Relaxed structures: Al2TaNbO8

In Al2TaNbO8 at 12 GPa, every Al atom was replaced by Ti or Y. Each began in the structure of Al2TaNbO8, and the atoms and the lattice relaxed at 12 GPa within its symmetry.

Al2TaNbO8 (Pnc2), at 12 GPa, relaxed in r2SCAN (VASP):
{"group": "Pnc2", "cell": {"a": 4.694, "b": 4.413, "c": 11.135}, "sites": [["Al", "2a", 0, 0, 0.566], ["Al", "2b", 0.5, 0, 0.435], ["Nb", "2a", 0, 0, 0.8336], ["O", "4c", 0.166, 0.7292, 0.1868], ["O", "4c", 0.1743, 0.7323, 0.9436], ["O", "4c", 0.325, 0.2326, 0.5556], ["O", "4c", 0.334, 0.2289, 0.3129], ["Ta", "2b", 0.5, 0, 0.1677]]}

Ti2TaNbO8 (Pnc2), at 12 GPa, spin-polarized, relaxed in r2SCAN (VASP):
{"group": "Pnc2", "cell": {"a": 4.863, "b": 4.478, "c": 11.589}, "sites": [["Nb", "2a", 0, 0, 0.824], ["O", "4c", 0.1629, 0.7492, 0.9403], ["O", "4c", 0.1757, 0.7329, 0.1894], ["O", "4c", 0.3288, 0.2293, 0.3093], ["O", "4c", 0.3345, 0.2484, 0.5611], ["Ta", "2b", 0.5, 0, 0.176], ["Ti", "2a", 0, 0, 0.5621], ["Ti", "2b", 0.5, 0, 0.4376]]}

Ti2TaNbO8 (Pnc2), at 12 GPa, spin-polarized, relaxed in PBEsol (VASP) (doubtful):
{"group": "Pnc2", "cell": {"a": 4.869, "b": 4.449, "c": 11.473}, "sites": [["Nb", "2a", 0, 0, 0.8245], ["O", "4c", 0.1669, 0.7442, 0.9417], ["O", "4c", 0.1736, 0.7384, 0.1906], ["O", "4c", 0.3305, 0.2351, 0.3085], ["O", "4c", 0.3322, 0.2436, 0.5594], ["Ta", "2b", 0.5, 0, 0.1751], ["Ti", "2a", 0, 0, 0.5655], ["Ti", "2b", 0.5, 0, 0.4344]]}

Y2TaNbO8 (Pnc2), at 12 GPa, relaxed in r2SCAN (VASP):
{"group": "Pnc2", "cell": {"a": 5.099, "b": 4.49, "c": 12.674}, "sites": [["Nb", "2a", 0, 0, 0.8262], ["O", "4c", 0.1411, 0.7418, 0.4327], ["O", "4c", 0.192, 0.746, 0.2033], ["O", "4c", 0.3085, 0.2456, 0.2963], ["O", "4c", 0.3574, 0.2411, 0.0665], ["Ta", "2b", 0.5, 0, 0.1748], ["Y", "2a", 0, 0, 0.5769], ["Y", "2b", 0.5, 0, 0.4245]]}

Y2TaNbO8 (Pnc2), at 12 GPa, relaxed in PBEsol (VASP):
{"group": "Pnc2", "cell": {"a": 5.076, "b": 4.469, "c": 12.614}, "sites": [["Nb", "2a", 0, 0, 0.8263], ["O", "4c", 0.1409, 0.743, 0.4335], ["O", "4c", 0.1911, 0.746, 0.2041], ["O", "4c", 0.3088, 0.246, 0.2957], ["O", "4c", 0.3575, 0.2423, 0.0656], ["Ta", "2b", 0.5, 0, 0.1747], ["Y", "2a", 0, 0, 0.5772], ["Y", "2b", 0.5, 0, 0.4241]]}
